Relaxed structures from a DFT study of Sb on Si's site in Si3N4 (P63/m)

They can include metastable forms and reference structures, such as a clean host or a free molecule. Learned potentials proposed many of the starting structures, and made any amorphous part.

A periodic cell (N48SbSi35, charge +1), relaxed in r2SCAN:
84
Lattice="3.8028 -6.5866 5.8122 -7.6055 0 5.8122 -3.8028 -6.5866 -5.8122" pbc="T T T"
N -2.774 -8.768 -2.174
N -2.413 -4.59 -2.183
N -6.239 -6.42 -2.14
Si -4.007 -3.928 -2.09
N -1.111 -11.083 -0.918
Si -3.583 -9.279 -0.731
N -5.153 -8.554 -0.71
N -8.995 -6.802 -0.735
N -1.452 -6.758 -0.739
Si -6.216 -5.452 -0.704
Si -1.584 -5.031 -0.721
N -4.81 -4.441 -0.67
N -1.374 -1.961 -0.738
Sb -0.301 -10.465 0.728
N -7.597 -8.783 0.73
N -2.707 -8.838 0.73
N 0.037 -8.565 0.727
Si -6.007 -8.112 0.733
Si -8.975 -7.738 0.726
Si -1.426 -7.646 0.73
N -6.198 -6.393 0.744
N -2.409 -4.584 0.735
N -3.794 -2.194 0.719
Si -2.199 -1.529 0.726
Si -4.002 -3.909 0.757
Si -2.522 -12.088 2.221
Si -5.42 -11.665 2.163
N -3.835 -10.986 2.171
Si -3.588 -9.278 2.188
N -5.162 -8.556 2.181
N -8.995 -6.802 2.192
N -1.459 -6.759 2.197
Si -6.205 -5.441 2.187
Si 1.375 -5.416 2.167
Si -9.144 -5.083 2.213
Si -1.59 -5.032 2.193
N -7.574 -4.391 2.193
N -4.811 -4.419 2.189
N 0.004 -4.375 2.186
Si -7.373 -2.676 2.18
Si 0.221 -2.661 2.177
N -1.364 -1.961 2.184
N -1.11 -11.092 2.37
Si -7.806 -10.5 3.545
N -6.231 -11.209 3.626
N -2.775 -8.77 3.63
N -0.012 -8.806 3.606
Si -6 -8.105 3.636
Si 1.587 -8.132 3.613
Si -8.985 -7.743 3.642
Si -1.384 -7.74 3.628
N -6.198 -6.387 3.639
N 1.345 -6.418 3.587
N -2.428 -4.596 3.64
Si -4.012 -3.907 3.628
N -6.577 -2.164 3.628
N -3.792 -2.203 3.624
Si -2.201 -1.545 3.647
Si -5.166 -1.161 3.626
N -7.598 -8.792 3.663
Si -5.347 -11.676 5.048
Si 1.282 -5.499 5.043
N -3.775 -10.98 5.069
Si -3.573 -9.267 5.084
N -5.157 -8.558 5.084
N -1.395 -6.794 5.082
Si -6.221 -5.406 5.068
Si -1.618 -5.072 5.085
N -7.6 -4.372 5.084
N -4.829 -4.39 5.063
N -0.03 -4.4 5.092
Si -7.386 -2.655 5.081
N -6.119 -11.243 6.536
N -2.773 -8.764 6.536
Si -5.929 -8.024 6.531
Si -1.373 -7.746 6.533
N 1.413 -6.379 6.537
N -6.156 -6.33 6.522
N -2.452 -4.631 6.531
Si -4.021 -3.907 6.505
N -6.583 -2.156 6.536
N -4.829 -4.404 7.946
N -5.158 -8.556 7.98
N -1.389 -6.794 7.984

A periodic cell (N48SbSi35, charge -1), relaxed in r2SCAN:
84
Lattice="3.8028 -6.5866 5.8122 -7.6055 0 5.8122 -3.8028 -6.5866 -5.8122" pbc="T T T"
N -2.794 -8.751 -2.177
N -2.376 -4.576 -2.208
N -6.31 -6.408 -2.142
N -1.087 -11.167 -0.801
Si -3.603 -9.229 -0.716
N -5.194 -8.535 -0.729
N -8.987 -6.769 -0.723
N -1.457 -6.768 -0.731
Si -6.174 -5.429 -0.72
Si -1.587 -5.058 -0.735
N -4.756 -4.452 -0.739
N -1.378 -1.927 -0.729
Sb -0.126 -12.185 0.721
N -7.603 -8.771 0.723
N -2.819 -8.725 0.725
N 0.002 -8.69 0.734
Si -6.016 -8.092 0.735
Si -1.334 -7.77 0.727
Si -8.967 -7.724 0.736
N -6.182 -6.368 0.737
N -2.397 -4.567 0.721
Si -3.991 -3.912 0.709
N -3.819 -2.19 0.722
Si -2.243 -1.518 0.718
Si -2.558 -12.015 2.24
Si -5.444 -11.632 2.191
N -3.868 -10.936 2.188
Si -3.604 -9.222 2.171
N -5.199 -8.543 2.189
N -8.983 -6.776 2.196
N -1.466 -6.768 2.179
Si -6.17 -5.428 2.192
Si 1.383 -5.429 2.159
Si -1.592 -5.062 2.176
Si -9.066 -5.023 2.196
N -7.504 -4.351 2.216
N -4.777 -4.418 2.166
N -0.002 -4.375 2.179
Si 0.212 -2.666 2.179
Si -7.383 -2.628 2.184
N -1.375 -1.929 2.171
N -1.07 -11.177 2.26
Si -0.196 -10.527 3.574
N -7.62 -8.788 3.642
N -0.021 -8.809 3.64
N -2.78 -8.745 3.619
Si 1.562 -8.124 3.6
Si -1.375 -7.732 3.606
N -6.185 -6.376 3.639
N 1.276 -6.415 3.587
N -2.433 -4.587 3.629
Si -4.014 -3.899 3.626
N -3.815 -2.191 3.611
N -6.585 -2.135 3.647
Si -2.232 -1.52 3.636
Si -5.178 -1.132 3.637
N -6.218 -11.188 3.671
Si -7.829 -10.508 3.695
Si -6.027 -8.111 3.658
Si -8.987 -7.733 3.657
Si 1.238 -5.439 5.016
Si -5.269 -11.603 5.08
N -3.705 -10.938 5.058
Si -3.58 -9.216 5.079
N -5.161 -8.545 5.084
N -1.419 -6.777 5.076
Si -6.213 -5.419 5.092
Si -1.638 -5.055 5.085
N -7.6 -4.373 5.085
N -4.825 -4.376 5.074
N -0.067 -4.353 5.078
Si -7.395 -2.658 5.09
N -5.989 -11.131 6.545
N -2.776 -8.732 6.538
Si -6.081 -8.125 6.536
Si -1.384 -7.718 6.533
N 1.266 -6.362 6.538
N -6.116 -6.342 6.527
N -2.465 -4.617 6.543
N -6.561 -2.183 6.543
Si -4.041 -3.899 6.551
N -5.156 -8.532 7.993
N -1.416 -6.77 7.993
N -4.819 -4.399 8.016

A periodic cell (N48SbSi35, charge -3), relaxed in r2SCAN:
84
Lattice="3.8028 -6.5866 5.8122 -7.6055 0 5.8122 -3.8028 -6.5866 -5.8122" pbc="T T T"
N -2.827 -8.587 -2.261
N -2.397 -4.591 -2.208
N -6.29 -6.436 -2.133
N -1.59 -10.531 -1.015
Si -3.275 -9.45 -0.773
N -4.781 -4.443 -0.751
N -5.105 -8.613 -0.738
N -8.989 -6.773 -0.729
N -1.43 -6.757 -0.726
Si -6.192 -5.444 -0.726
Si -1.596 -5.057 -0.736
N -1.394 -1.962 -0.707
N -7.561 -8.767 0.688
N -2.791 -8.719 0.745
N 0.036 -8.651 0.734
Si -5.939 -8.122 0.683
Si -1.32 -7.769 0.735
Si -8.926 -7.721 0.735
N -6.151 -6.381 0.73
N -2.408 -4.588 0.728
Si -4.006 -3.93 0.699
N -3.846 -2.213 0.717
Si -2.271 -1.541 0.745
Sb -0.1 -12.464 0.827
Si -5.5 -11.637 2.215
N -1.131 -11.123 2.222
N -3.91 -10.96 2.224
Si -3.591 -9.25 2.155
N -5.172 -8.537 2.184
N -8.828 -6.761 2.178
N -1.442 -6.761 2.196
Si -6.188 -5.437 2.186
Si 1.421 -5.392 2.202
Si -1.577 -5.051 2.193
Si -9.104 -5.041 2.176
N -7.524 -4.361 2.224
N -4.792 -4.418 2.161
N 0.014 -4.357 2.206
Si -7.387 -2.649 2.189
Si 0.211 -2.626 2.167
N -1.427 -2.029 2.169
Si -2.566 -12.027 2.251
Si -0.227 -10.534 3.534
N -2.777 -8.772 3.618
N -0.012 -8.804 3.636
N -7.587 -8.711 3.605
Si -5.999 -8.086 3.642
Si 1.576 -8.112 3.615
Si -8.966 -7.682 3.628
Si -1.383 -7.747 3.612
N 1.406 -6.396 3.628
N -2.45 -4.62 3.636
Si -4.013 -3.9 3.616
N -6.584 -2.151 3.649
N -3.804 -2.196 3.608
Si -5.171 -1.144 3.642
N -6.32 -11.181 3.69
Si -7.931 -10.387 3.698
N -6.144 -6.354 3.651
Si -2.179 -1.563 3.674
Si -5.352 -11.602 5.09
N -3.748 -10.963 5.059
Si -3.585 -9.243 5.076
N -5.143 -8.523 5.082
N -1.471 -6.815 5.08
Si -6.203 -5.408 5.106
Si 1.404 -5.399 5.085
Si -1.644 -5.085 5.102
N -0.09 -4.474 5.132
N -7.604 -4.374 5.094
N -4.829 -4.359 5.061
Si -7.394 -2.66 5.095
N -2.784 -8.762 6.542
Si -6.056 -8.096 6.542
Si -1.4 -7.732 6.539
N -2.496 -4.656 6.548
Si -4.031 -3.881 6.53
N -6.531 -2.197 6.525
N -6.035 -11.163 6.553
N 1.209 -6.41 6.597
N -6.083 -6.313 6.553
N -5.147 -8.535 8
N -1.457 -6.782 8.003
N -4.814 -4.341 7.976

A periodic cell (N48SbSi35, charge -2, atomic moments summing to 0.5 μB), relaxed in r2SCAN:
84
Lattice="3.8028 -6.5866 5.8122 -7.6055 0 5.8122 -3.8028 -6.5866 -5.8122" pbc="T T T"
N -2.797 -8.732 -2.188
N -6.284 -6.409 -2.164
N -2.391 -4.583 -2.206
N -1.147 -11.045 -0.789
Si -3.588 -9.242 -0.721
N -5.186 -8.542 -0.739
N -8.929 -6.789 -0.725
N -1.45 -6.768 -0.738
Si -6.178 -5.434 -0.735
Si -1.595 -5.058 -0.739
N -4.765 -4.45 -0.738
N -1.388 -1.957 -0.724
Sb -0.084 -12.344 0.744
N -7.579 -8.79 0.715
N -2.823 -8.711 0.722
N 0.013 -8.668 0.738
Si -5.998 -8.098 0.728
Si -1.333 -7.768 0.726
Si -8.933 -7.741 0.733
N -6.173 -6.374 0.73
N -2.403 -4.578 0.723
Si -3.997 -3.92 0.706
N -3.829 -2.199 0.725
Si -2.253 -1.523 0.717
Si -2.524 -11.99 2.221
Si -5.449 -11.642 2.195
N -1.125 -11.064 2.242
N -3.879 -10.948 2.181
Si -3.593 -9.239 2.167
N -5.189 -8.545 2.186
N -8.908 -6.792 2.191
N -1.463 -6.769 2.185
Si -6.183 -5.434 2.188
Si 1.395 -5.427 2.173
Si -1.59 -5.064 2.176
Si -9.094 -5.042 2.193
N -7.517 -4.362 2.227
N -4.785 -4.422 2.167
N 0.003 -4.379 2.18
Si 0.214 -2.665 2.177
Si -7.387 -2.643 2.188
N -1.389 -1.968 2.163
Si -0.22 -10.521 3.552
N -7.606 -8.788 3.637
N -2.787 -8.742 3.622
Si 1.563 -8.119 3.609
Si -1.377 -7.737 3.61
N -6.174 -6.379 3.64
N 1.299 -6.408 3.603
N -2.437 -4.602 3.629
Si -4.013 -3.905 3.623
N -3.807 -2.2 3.604
N -6.582 -2.143 3.65
Si -2.224 -1.521 3.626
Si -5.169 -1.143 3.638
N -6.233 -11.2 3.667
Si -7.849 -10.506 3.719
N -0.018 -8.8 3.651
Si -6.019 -8.115 3.656
Si -8.97 -7.738 3.65
N -3.717 -10.951 5.045
Si 1.279 -5.408 5.033
Si -5.296 -11.623 5.078
Si -3.583 -9.233 5.078
N -5.155 -8.543 5.087
N -1.429 -6.786 5.08
Si -6.211 -5.423 5.092
Si -1.635 -5.065 5.086
N -7.601 -4.379 5.089
N -4.826 -4.377 5.071
N -0.075 -4.361 5.077
Si -7.396 -2.661 5.091
N -5.988 -11.153 6.542
N -2.779 -8.749 6.541
Si -6.071 -8.119 6.541
Si -1.39 -7.728 6.535
N 1.268 -6.374 6.537
N -6.102 -6.335 6.533
N -2.47 -4.64 6.541
N -6.549 -2.187 6.541
Si -4.034 -3.91 6.551
N -5.152 -8.529 8
N -1.424 -6.782 7.995
N -4.818 -4.392 8.011

A periodic cell (N48SbSi35, atomic moments summing to 0.7 μB), relaxed in r2SCAN:
84
Lattice="3.8028 -6.5866 5.8122 -7.6055 0 5.8122 -3.8028 -6.5866 -5.8122" pbc="T T T"
N -2.778 -8.749 -2.173
N -2.375 -4.56 -2.159
N -6.319 -6.445 -2.113
Si -3.995 -3.962 -2.046
N -1.068 -11.213 -1.071
Si -3.585 -9.266 -0.729
N -5.165 -8.56 -0.712
N -9.019 -6.785 -0.736
N -1.436 -6.747 -0.74
Si -6.224 -5.449 -0.697
Si -1.56 -5.023 -0.714
N -1.376 -1.954 -0.741
N -4.802 -4.459 -0.618
Sb -0.436 -10.514 0.731
N -7.605 -8.775 0.712
N -2.754 -8.759 0.726
N 0.03 -8.568 0.729
Si -6.013 -8.108 0.734
Si -8.981 -7.72 0.725
Si -1.405 -7.643 0.729
N -2.39 -4.577 0.745
N -3.792 -2.197 0.734
Si -2.2 -1.516 0.725
N -6.213 -6.393 0.754
Si -3.99 -3.915 0.781
Si -2.497 -12.092 2.245
Si -5.389 -11.648 2.155
N -3.803 -10.974 2.156
Si -3.589 -9.261 2.183
N -5.171 -8.555 2.182
N -9.005 -6.784 2.19
N -1.455 -6.755 2.201
Si -6.215 -5.44 2.193
Si 1.39 -5.42 2.161
Si -9.168 -5.056 2.196
Si -1.57 -5.033 2.198
N -7.577 -4.385 2.196
N -4.806 -4.435 2.201
N 0.021 -4.368 2.189
Si -7.378 -2.67 2.18
Si 0.222 -2.652 2.181
N -1.367 -1.953 2.189
N -1.05 -11.253 2.521
Si -7.792 -10.515 3.504
N -6.192 -11.172 3.603
N -7.608 -8.795 3.639
N -2.779 -8.759 3.628
N -0.025 -8.833 3.631
Si 1.568 -8.15 3.605
Si -6.011 -8.112 3.639
Si -8.981 -7.731 3.64
Si -1.374 -7.744 3.627
N -6.206 -6.389 3.641
N 1.282 -6.449 3.559
N -2.411 -4.587 3.64
Si -4.004 -3.917 3.626
N -6.577 -2.156 3.627
N -3.807 -2.214 3.621
Si -5.166 -1.147 3.628
Si -2.219 -1.551 3.651
Si 1.305 -5.503 5.011
Si -5.369 -11.646 5.064
N -3.778 -10.972 5.074
Si -3.577 -9.26 5.083
N -5.157 -8.547 5.082
N -1.396 -6.793 5.082
Si -6.21 -5.411 5.073
Si -1.593 -5.067 5.083
N -7.577 -4.362 5.096
N -4.81 -4.407 5.051
N -0.008 -4.393 5.087
Si -7.386 -2.643 5.081
N -6.142 -11.2 6.536
N -2.773 -8.758 6.536
Si -5.958 -8.044 6.53
Si -1.37 -7.744 6.535
N 1.402 -6.374 6.533
N -6.149 -6.334 6.517
N -2.426 -4.611 6.522
Si -4.006 -3.903 6.48
N -6.588 -2.144 6.538
N -4.812 -4.411 7.896
N -5.159 -8.554 7.979
N -1.392 -6.786 7.981

A periodic cell (N48SbSi35, charge -5), relaxed in r2SCAN:
84
Lattice="3.8028 -6.5866 5.8122 -7.6055 0 5.8122 -3.8028 -6.5866 -5.8122" pbc="T T T"
N -2.818 -8.561 -2.282
N -6.157 -6.428 -2.178
N -2.482 -4.575 -2.232
N -1.571 -10.482 -1.089
Si -3.218 -9.446 -0.78
N -8.89 -6.773 -0.765
Si -6.177 -5.44 -0.765
Si -1.624 -5.046 -0.764
N -5.088 -8.632 -0.745
N -1.422 -6.744 -0.746
N -4.763 -4.453 -0.689
N -1.404 -2.038 -0.72
Sb -0.191 -12.612 0.734
N -7.54 -8.75 0.686
N -2.764 -8.692 0.728
Si -5.872 -8.152 0.714
Si -1.315 -7.751 0.733
Si -8.929 -7.707 0.708
N -6.136 -6.388 0.717
N -2.394 -4.603 0.735
Si -4.005 -3.975 0.741
N -3.859 -2.282 0.748
Si -2.296 -1.588 0.73
N 0.043 -8.625 0.754
Si -2.353 -12.018 2.146
Si -9.17 -5.016 2.149
Si -5.471 -11.645 2.2
N -3.889 -11.07 2.174
Si -3.282 -9.452 2.216
N -5.084 -8.603 2.185
N -8.871 -6.74 2.16
N -1.417 -6.739 2.199
Si -6.208 -5.452 2.173
Si -1.547 -5.039 2.196
N -7.558 -4.364 2.205
N -4.794 -4.449 2.195
N 0.043 -4.358 2.202
Si -7.38 -2.643 2.188
Si 0.234 -2.631 2.154
N -1.411 -2.059 2.151
N -1.597 -10.537 2.55
Si -0.319 -10.392 3.601
N -7.554 -8.684 3.573
Si -5.932 -8.109 3.598
Si 1.596 -8.076 3.632
Si -8.945 -7.672 3.607
N -6.14 -6.365 3.641
N 1.478 -6.366 3.627
N -2.415 -4.604 3.642
Si -3.989 -3.904 3.622
N -3.778 -2.199 3.599
Si -5.15 -1.151 3.632
N -6.312 -11.186 3.675
Si -7.903 -10.359 3.662
N -0.001 -8.696 3.717
N -2.839 -8.594 3.699
Si -1.398 -7.674 3.652
N -6.569 -2.168 3.656
Si -2.141 -1.554 3.667
N -3.744 -10.945 5.049
Si -5.352 -11.612 5.075
Si -3.584 -9.209 5.099
N -5.161 -8.532 5.102
N -1.47 -6.768 5.112
Si -6.197 -5.417 5.093
Si 1.512 -5.396 5.144
Si -1.589 -5.046 5.119
N -0.025 -4.464 5.129
N -7.611 -4.392 5.066
N -4.817 -4.364 5.055
Si -7.386 -2.678 5.094
N -6.113 -11.209 6.516
Si -6.051 -8.085 6.546
N 1.003 -6.54 6.546
N -2.482 -4.636 6.539
Si -4.011 -3.86 6.516
N -6.479 -2.273 6.511
N -2.77 -8.746 6.559
Si -1.34 -7.714 6.55
N -6.066 -6.303 6.551
N -5.147 -8.533 8.007
N -1.504 -6.8 8.017
Si -6.147 -5.382 8.021
N -4.784 -4.335 7.951

A periodic cell (N48SbSi35, charge -4, atomic moments summing to 0.6 μB), relaxed in r2SCAN:
84
Lattice="3.8028 -6.5866 5.8122 -7.6055 0 5.8122 -3.8028 -6.5866 -5.8122" pbc="T T T"
N -2.828 -8.58 -2.268
N -2.421 -4.581 -2.208
N -6.247 -6.437 -2.139
N -1.587 -10.501 -1.025
Si -3.236 -9.461 -0.774
N -8.872 -6.768 -0.769
N -5.113 -8.623 -0.736
N -1.431 -6.754 -0.731
Si -6.184 -5.439 -0.733
Si -1.609 -5.054 -0.743
N -4.773 -4.443 -0.715
N -1.394 -1.972 -0.693
Sb -0.073 -12.597 0.6
N -7.575 -8.75 0.692
N -2.792 -8.701 0.743
N 0.039 -8.639 0.73
Si -5.943 -8.122 0.684
Si -1.321 -7.762 0.737
Si -8.963 -7.695 0.715
N -6.15 -6.377 0.733
N -2.404 -4.589 0.735
Si -4.005 -3.936 0.719
N -3.853 -2.225 0.733
Si -2.286 -1.535 0.758
Si -2.516 -12.004 2.247
Si -5.493 -11.631 2.209
N -3.914 -10.967 2.222
Si -3.573 -9.266 2.158
N -5.165 -8.538 2.184
N -1.434 -6.757 2.197
N -8.85 -6.742 2.174
Si -6.204 -5.433 2.183
Si 1.432 -5.391 2.212
Si -1.569 -5.05 2.195
Si -9.141 -5.022 2.166
N -7.544 -4.352 2.212
N -4.796 -4.425 2.178
N 0.021 -4.364 2.211
Si -7.385 -2.638 2.191
Si 0.217 -2.637 2.164
N -1.419 -2.041 2.165
N -1.246 -10.945 2.317
Si -0.261 -10.499 3.554
N -7.582 -8.697 3.591
N -2.799 -8.726 3.627
Si -5.991 -8.081 3.636
Si 1.579 -8.098 3.632
Si -8.966 -7.673 3.617
Si -1.387 -7.731 3.623
N 1.421 -6.385 3.632
N -2.436 -4.619 3.64
Si -4.003 -3.907 3.621
N -3.791 -2.206 3.596
Si -5.148 -1.146 3.63
N -6.311 -11.163 3.681
Si -7.92 -10.375 3.695
N -0.008 -8.771 3.668
N -6.151 -6.35 3.651
N -6.574 -2.151 3.655
Si -2.166 -1.56 3.672
Si -5.337 -11.61 5.072
N -3.737 -10.948 5.054
Si -3.582 -9.229 5.078
N -5.146 -8.514 5.087
N -1.478 -6.802 5.087
Si -6.204 -5.403 5.105
Si 1.471 -5.409 5.126
Si -1.617 -5.071 5.108
N -0.056 -4.476 5.137
N -7.612 -4.381 5.084
N -4.823 -4.361 5.064
Si -7.392 -2.668 5.095
N -6.062 -11.184 6.522
N -2.783 -8.753 6.546
Si -6.053 -8.088 6.547
Si -1.387 -7.721 6.541
N -2.49 -4.639 6.543
Si -4.03 -3.864 6.532
N -6.499 -2.27 6.522
N 1.123 -6.433 6.616
N -6.08 -6.306 6.555
N -5.149 -8.528 8.009
N -1.48 -6.781 8.003
N -4.801 -4.346 7.979

A periodic cell (N96SbSi71, charge +1), relaxed in r2SCAN:
168
Lattice="0 13.1731 0 11.4083 6.5866 0 -3.8028 6.5866 -11.6244" pbc="T T T"
N -2.318 8.506 -10.898
N 1.014 10.994 -10.9
N 3.8 10.982 -10.895
Si -2.14 11.747 -10.9
Si 5.391 11.651 -10.897
Si 2.415 12.012 -10.9
N -2.356 13.442 -10.903
N 5.207 13.391 -10.898
N 1.342 15.132 -10.903
Si -0.227 15.861 -10.907
Sb 7.31 15.879 -10.898
N 4.88 17.519 -10.896
N -2.794 17.605 -10.898
N 0 17.572 -10.898
N 7.63 17.782 -10.897
Si 1.59 18.242 -10.894
Si -1.381 18.607 -10.898
Si 6.17 18.702 -10.894
N 1.411 19.965 -10.89
N 5.181 21.752 -10.891
Si 3.591 22.439 -10.887
N -1.372 11.207 -9.453
Si 2.17 14.682 -9.453
N 3.761 15.361 -9.45
N -1.402 6.368 -9.432
Si -1.545 8.081 -9.404
N 0.02 8.779 -9.427
N 2.791 8.757 -9.439
Si 0.216 10.495 -9.443
N 6.224 11.217 -9.439
N 2.389 12.962 -9.448
Si 5.079 14.269 -9.398
Si -2.424 14.36 -9.44
N -1.027 15.375 -9.449
Si 4.003 17.071 -9.434
N 2.436 17.796 -9.447
N 6.141 19.585 -9.426
Si 1.399 20.908 -9.436
Si 6.006 21.315 -9.43
N 7.6 21.974 -9.441
Si 7.812 23.69 -9.441
N 6.493 15.267 -9.255
Si -1.38 5.423 -7.978
N -2.429 8.55 -7.98
Si 3.583 9.253 -7.981
N 1.011 10.997 -7.992
N 3.787 10.964 -7.991
Si 5.377 11.628 -7.976
Si -2.218 11.654 -8.001
Si 2.415 12.011 -7.99
N 5.15 13.344 -7.953
N -2.411 13.376 -8.009
N 1.36 15.136 -7.998
Si -0.215 15.852 -8.001
N 7.591 17.548 -8.011
N 0.004 17.564 -7.986
N 4.813 17.569 -7.989
Si 1.595 18.239 -7.987
Si 6.204 18.604 -7.988
N 1.414 19.961 -7.986
N 5.176 21.748 -7.977
N 8.62 24.175 -7.986
Si 7.394 15.834 -7.889
N -1.389 11.192 -6.552
Si 2.204 14.682 -6.551
N -1.029 15.344 -6.563
Si 8.977 20.91 -6.553
N -1.412 6.374 -6.528
Si 1.378 7.735 -6.532
Si -1.59 8.096 -6.519
N -0.005 8.775 -6.534
N 2.776 8.754 -6.534
Si 0.202 10.493 -6.541
Si 7.81 10.494 -6.536
N 6.224 11.194 -6.53
N 2.382 12.96 -6.542
Si 5.164 14.31 -6.51
N 6.578 15.321 -6.478
N 3.795 15.361 -6.543
Si 4.004 17.077 -6.531
N 2.423 17.783 -6.535
N 6.188 19.547 -6.539
Si 6.008 21.276 -6.532
N 7.599 21.951 -6.54
N -0.008 4.38 -5.082
Si 1.584 5.06 -5.084
Si -1.389 5.422 -5.077
N 1.402 6.783 -5.082
N 5.171 8.549 -5.082
Si 3.586 9.253 -5.086
N 1.007 10.994 -5.091
N 3.794 10.968 -5.087
N 8.619 10.989 -5.083
Si 5.386 11.642 -5.076
Si 2.413 12.009 -5.092
N 5.197 13.365 -5.064
N 1.371 15.137 -5.101
N 8.978 15.135 -5.072
Si -0.214 15.837 -5.125
N 4.812 17.576 -5.082
N 7.596 17.551 -5.086
Si 9.188 18.228 -5.095
Si 6.214 18.596 -5.085
N 9.002 19.95 -5.11
Si 7.393 15.835 -5.043
Si 2.21 14.683 -3.654
N -1.03 15.323 -3.691
Si 8.965 20.898 -3.664
N 2.415 4.609 -3.627
N 6.186 6.372 -3.636
Si 1.376 7.738 -3.635
Si 6.003 8.096 -3.632
N -0.003 8.778 -3.629
N 2.774 8.76 -3.636
N 7.595 8.775 -3.633
Si 0.204 10.495 -3.637
Si 7.808 10.49 -3.635
N 6.227 11.196 -3.626
N 2.389 12.963 -3.642
N 9.993 12.961 -3.625
Si 5.177 14.32 -3.618
Si 9.816 14.69 -3.623
N 6.579 15.337 -3.607
N 3.796 15.362 -3.634
Si 4.004 17.079 -3.631
N 10.024 17.78 -3.641
Si -0.212 2.662 -2.281
N -0.015 4.376 -2.159
Si 1.585 5.07 -2.177
Si 6.218 5.425 -2.185
N 1.394 6.792 -2.175
N 5.162 8.548 -2.184
Si 3.587 9.267 -2.193
N 1.013 11.003 -2.187
N 3.807 10.978 -2.187
N 8.616 10.982 -2.177
Si 5.397 11.652 -2.175
Si 2.422 12.009 -2.193
Si 10.006 12.018 -2.176
N 5.215 13.373 -2.167
N 1.373 15.139 -2.191
N 8.98 15.162 -2.179
Si 7.387 15.839 -2.166
N 4.815 17.583 -2.182
N 7.591 17.55 -2.176
Si 9.18 18.215 -2.194
N 8.954 19.931 -2.22
N 10.292 8.684 -0.916
Si 8.881 7.682 -0.775
Si 2.258 14.668 -0.768
Si 4.018 3.909 -0.732
N 2.431 4.623 -0.723
N 6.192 6.375 -0.728
Si 1.38 7.773 -0.742
Si 5.971 8.095 -0.729
N -0.004 8.801 -0.728
N 2.776 8.789 -0.741
N 7.562 8.774 -0.725
Si 0.207 10.517 -0.731
Si 7.806 10.484 -0.732
N 6.239 11.209 -0.715
N 2.402 12.956 -0.739
N 9.945 12.999 -0.739
Si 5.201 14.321 -0.719
Si 9.81 14.728 -0.728
N 6.594 15.344 -0.711
N 3.823 15.366 -0.742
N 10.027 17.804 -0.731
